Relaxed structures: Ga3AlAsSb3

In Ga3AlAsSb3, every Ga atom was replaced by B or In. Each began in the structure of Ga3AlAsSb3, and the atoms and the lattice relaxed within its symmetry.

Ga3AlAsSb3 (P3m1), relaxed in mBEEF (VASP):
{"group": "P3m1", "cell": {"a": 4.242, "c": 14.106}, "sites": [["Al", "1b", "1/3", "2/3", 0.4975], ["As", "1b", "1/3", "2/3", 0.1856], ["Ga", "1b", "1/3", "2/3", 0.0102], ["Ga", "1c", "2/3", "1/3", 0.2384], ["Ga", "1c", "2/3", "1/3", 0.7566], ["Sb", "1b", "1/3", "2/3", 0.6884], ["Sb", "1c", "2/3", "1/3", 0.4292], ["Sb", "1c", "2/3", "1/3", 0.944]]}

B3AlAsSb3 (P3m1), relaxed in PBEsol (our DFT code):
{"group": "P3m1", "cell": {"a": 3.703, "c": 12.804}, "sites": [["Al", "1b", "1/3", "2/3", 0.5063], ["As", "1b", "1/3", "2/3", 0.1735], ["B", "1b", "1/3", "2/3", 0.0104], ["B", "1c", "2/3", "1/3", 0.2218], ["B", "1c", "2/3", "1/3", 0.7733], ["Sb", "1b", "1/3", "2/3", 0.7141], ["Sb", "1c", "2/3", "1/3", 0.3991], ["Sb", "1c", "2/3", "1/3", 0.9513]]}

B3AlAsSb3 (P3m1), relaxed in r2SCAN+SOC (our DFT code):
{"group": "P3m1", "cell": {"a": 3.742, "c": 12.799}, "sites": [["Al", "1b", "1/3", "2/3", 0.5039], ["As", "1b", "1/3", "2/3", 0.1742], ["B", "1b", "1/3", "2/3", 0.0103], ["B", "1c", "2/3", "1/3", 0.2241], ["B", "1c", "2/3", "1/3", 0.7719], ["Sb", "1b", "1/3", "2/3", 0.7123], ["Sb", "1c", "2/3", "1/3", 0.4023], ["Sb", "1c", "2/3", "1/3", 0.9509]]}

B3AlAsSb3 (P3m1), relaxed in mBEEF (VASP):
{"group": "P3m1", "cell": {"a": 3.736, "c": 12.759}, "sites": [["Al", "1b", "1/3", "2/3", 0.5038], ["As", "1b", "1/3", "2/3", 0.1743], ["B", "1b", "1/3", "2/3", 0.0104], ["B", "1c", "2/3", "1/3", 0.2238], ["B", "1c", "2/3", "1/3", 0.7718], ["Sb", "1b", "1/3", "2/3", 0.7124], ["Sb", "1c", "2/3", "1/3", 0.4023], ["Sb", "1c", "2/3", "1/3", 0.951]]}

B3AlAsSb3 (P3m1), relaxed in HSE12s (our DFT code):
{"group": "P3m1", "cell": {"a": 3.723, "c": 12.74}, "sites": [["Al", "1b", "1/3", "2/3", 0.5041], ["As", "1b", "1/3", "2/3", 0.1741], ["B", "1b", "1/3", "2/3", 0.0101], ["B", "1c", "2/3", "1/3", 0.2237], ["B", "1c", "2/3", "1/3", 0.772], ["Sb", "1b", "1/3", "2/3", 0.7129], ["Sb", "1c", "2/3", "1/3", 0.4018], ["Sb", "1c", "2/3", "1/3", 0.951]]}

B3AlAsSb3 (P3m1), relaxed in HSE06 (our DFT code):
{"group": "P3m1", "cell": {"a": 3.728, "c": 12.748}, "sites": [["Al", "1b", "1/3", "2/3", 0.5038], ["As", "1b", "1/3", "2/3", 0.1743], ["B", "1b", "1/3", "2/3", 0.0101], ["B", "1c", "2/3", "1/3", 0.2239], ["B", "1c", "2/3", "1/3", 0.7719], ["Sb", "1b", "1/3", "2/3", 0.7127], ["Sb", "1c", "2/3", "1/3", 0.402], ["Sb", "1c", "2/3", "1/3", 0.9509]]}

In3AlAsSb3 (P3m1), relaxed in PBEsol (our DFT code):
{"group": "P3m1", "cell": {"a": 4.457, "c": 14.682}, "sites": [["Al", "1b", "1/3", "2/3", 0.4957], ["As", "1b", "1/3", "2/3", 0.1911], ["In", "1b", "1/3", "2/3", 0.0111], ["In", "1c", "2/3", "1/3", 0.2457], ["In", "1c", "2/3", "1/3", 0.749], ["Sb", "1b", "1/3", "2/3", 0.6778], ["Sb", "1c", "2/3", "1/3", 0.4392], ["Sb", "1c", "2/3", "1/3", 0.9402]]}

In3AlAsSb3 (P3m1), relaxed in r2SCAN+SOC (our DFT code):
{"group": "P3m1", "cell": {"a": 4.475, "c": 14.762}, "sites": [["Al", "1b", "1/3", "2/3", 0.4961], ["As", "1b", "1/3", "2/3", 0.1907], ["In", "1b", "1/3", "2/3", 0.011], ["In", "1c", "2/3", "1/3", 0.2458], ["In", "1c", "2/3", "1/3", 0.7489], ["Sb", "1b", "1/3", "2/3", 0.6777], ["Sb", "1c", "2/3", "1/3", 0.4394], ["Sb", "1c", "2/3", "1/3", 0.9402]]}

In3AlAsSb3 (P3m1), relaxed in mBEEF (VASP):
{"group": "P3m1", "cell": {"a": 4.473, "c": 14.749}, "sites": [["Al", "1b", "1/3", "2/3", 0.4965], ["As", "1b", "1/3", "2/3", 0.19], ["In", "1b", "1/3", "2/3", 0.0102], ["In", "1c", "2/3", "1/3", 0.2458], ["In", "1c", "2/3", "1/3", 0.7493], ["Sb", "1b", "1/3", "2/3", 0.6784], ["Sb", "1c", "2/3", "1/3", 0.4394], ["Sb", "1c", "2/3", "1/3", 0.9402]]}

In3AlAsSb3 (P3m1), relaxed in HSE12s (our DFT code):
{"group": "P3m1", "cell": {"a": 4.469, "c": 14.722}, "sites": [["Al", "1b", "1/3", "2/3", 0.4962], ["As", "1b", "1/3", "2/3", 0.1906], ["In", "1b", "1/3", "2/3", 0.0106], ["In", "1c", "2/3", "1/3", 0.246], ["In", "1c", "2/3", "1/3", 0.7487], ["Sb", "1b", "1/3", "2/3", 0.6779], ["Sb", "1c", "2/3", "1/3", 0.4395], ["Sb", "1c", "2/3", "1/3", 0.9402]]}

In3AlAsSb3 (P3m1), relaxed in HSE06 (our DFT code):
{"group": "P3m1", "cell": {"a": 4.473, "c": 14.735}, "sites": [["Al", "1b", "1/3", "2/3", 0.4962], ["As", "1b", "1/3", "2/3", 0.1907], ["In", "1b", "1/3", "2/3", 0.0106], ["In", "1c", "2/3", "1/3", 0.246], ["In", "1c", "2/3", "1/3", 0.7487], ["Sb", "1b", "1/3", "2/3", 0.6779], ["Sb", "1c", "2/3", "1/3", 0.4395], ["Sb", "1c", "2/3", "1/3", 0.9401]]}

In3AlAsSb3 (P3m1), held on the lattice of Ga3AlAsSb3, relaxed in r2SCAN (our DFT code):
{"group": "P3m1", "cell": {"a": 4.253, "c": 14.04}, "sites": [["Al", "1b", "1/3", "2/3", 0.494], ["As", "1b", "1/3", "2/3", 0.1928], ["In", "1b", "1/3", "2/3", 0.0129], ["In", "1c", "2/3", "1/3", 0.2462], ["In", "1c", "2/3", "1/3", 0.7494], ["Sb", "1b", "1/3", "2/3", 0.6755], ["Sb", "1c", "2/3", "1/3", 0.4393], ["Sb", "1c", "2/3", "1/3", 0.9397]]}

In3AlAsSb3 (P3m1), held on the lattice of Ga3AlAsSb3, relaxed in PBEsol (our DFT code):
{"group": "P3m1", "cell": {"a": 4.239, "c": 13.99}, "sites": [["Al", "1b", "1/3", "2/3", 0.4936], ["As", "1b", "1/3", "2/3", 0.1934], ["In", "1b", "1/3", "2/3", 0.0132], ["In", "1c", "2/3", "1/3", 0.246], ["In", "1c", "2/3", "1/3", 0.7495], ["Sb", "1b", "1/3", "2/3", 0.6754], ["Sb", "1c", "2/3", "1/3", 0.4391], ["Sb", "1c", "2/3", "1/3", 0.9397]]}

In3AlAsSb3 (P3m1), held on the lattice of Ga3AlAsSb3, relaxed in r2SCAN+SOC (our DFT code):
{"group": "P3m1", "cell": {"a": 4.253, "c": 14.039}, "sites": [["Al", "1b", "1/3", "2/3", 0.494], ["As", "1b", "1/3", "2/3", 0.1929], ["In", "1b", "1/3", "2/3", 0.013], ["In", "1c", "2/3", "1/3", 0.2462], ["In", "1c", "2/3", "1/3", 0.7494], ["Sb", "1b", "1/3", "2/3", 0.6755], ["Sb", "1c", "2/3", "1/3", 0.4392], ["Sb", "1c", "2/3", "1/3", 0.9397]]}

In3AlAsSb3 (P3m1), held on the lattice of Ga3AlAsSb3, relaxed in mBEEF (VASP):
{"group": "P3m1", "cell": {"a": 4.242, "c": 14.107}, "sites": [["Al", "1b", "1/3", "2/3", 0.495], ["As", "1b", "1/3", "2/3", 0.1917], ["In", "1b", "1/3", "2/3", 0.0125], ["In", "1c", "2/3", "1/3", 0.2462], ["In", "1c", "2/3", "1/3", 0.7502], ["Sb", "1b", "1/3", "2/3", 0.6763], ["Sb", "1c", "2/3", "1/3", 0.4385], ["Sb", "1c", "2/3", "1/3", 0.9394]]}

In3AlAsSb3 (P3m1), held on the lattice of Ga3AlAsSb3, relaxed in HSE12s (our DFT code):
{"group": "P3m1", "cell": {"a": 4.254, "c": 14.031}, "sites": [["Al", "1b", "1/3", "2/3", 0.4942], ["As", "1b", "1/3", "2/3", 0.1927], ["In", "1b", "1/3", "2/3", 0.0125], ["In", "1c", "2/3", "1/3", 0.2463], ["In", "1c", "2/3", "1/3", 0.7492], ["Sb", "1b", "1/3", "2/3", 0.6758], ["Sb", "1c", "2/3", "1/3", 0.4394], ["Sb", "1c", "2/3", "1/3", 0.9397]]}

In3AlAsSb3 (P3m1), held on the lattice of Ga3AlAsSb3, relaxed in HSE06 (our DFT code):
{"group": "P3m1", "cell": {"a": 4.257, "c": 14.039}, "sites": [["Al", "1b", "1/3", "2/3", 0.4942], ["As", "1b", "1/3", "2/3", 0.1928], ["In", "1b", "1/3", "2/3", 0.0125], ["In", "1c", "2/3", "1/3", 0.2463], ["In", "1c", "2/3", "1/3", 0.7492], ["Sb", "1b", "1/3", "2/3", 0.6757], ["Sb", "1c", "2/3", "1/3", 0.4394], ["Sb", "1c", "2/3", "1/3", 0.9397]]}
